Relaxed structures: TiPdSi2

Films of TiPdSi2 with (010) faces were cut to different thicknesses. Each has the bulk's composition, and bare surfaces. Indices refer to the conventional cell of the ordered crystal (P21/m). The in-plane lattice was held at the bulk's, and all atoms relaxed.

The (010) surface of TiPdSi2 (P21/m), 5.3 Å film, relaxed in PBEsol (GPAW):
12
Lattice="6.8999 -0.011 0 -0.2868 4.8645 0 0 0 16.5175" pbc="T T F"
Si 6.452 3.009 6.207
Pd 1.819 1.979 6.598
Ti 5.645 0.451 6.704
Si 3.132 3.996 6.846
Si 3.386 1.094 8.259
Si 0.192 1.83 8.259
Pd 4.937 2.948 8.259
Ti 0.849 4.318 8.259
Si 3.132 3.996 9.671
Ti 5.645 0.451 9.813
Pd 1.819 1.979 9.919
Si 6.452 3.009 10.31

The (010) surface of TiPdSi2 (P21/m), 7.0 Å film, relaxed in PBEsol (GPAW):
16
Lattice="6.8999 -0.011 0 -0.2868 4.8645 0 0 0 18.2762" pbc="T T F"
Si 6.354 3.024 6.315
Si 3.076 4.181 6.454
Ti 5.603 0.531 6.562
Pd 2.188 1.986 6.929
Si 0.194 1.78 8.189
Ti 0.93 4.29 8.216
Si 3.71 0.753 8.302
Pd 4.682 3.004 8.288
Pd 1.931 1.849 9.988
Si 2.903 4.1 9.975
Ti 5.683 0.563 10.06
Si 6.419 3.073 10.087
Pd 4.425 2.867 11.348
Ti 1.01 4.322 11.714
Si 3.537 0.672 11.822
Si 0.259 1.83 11.961
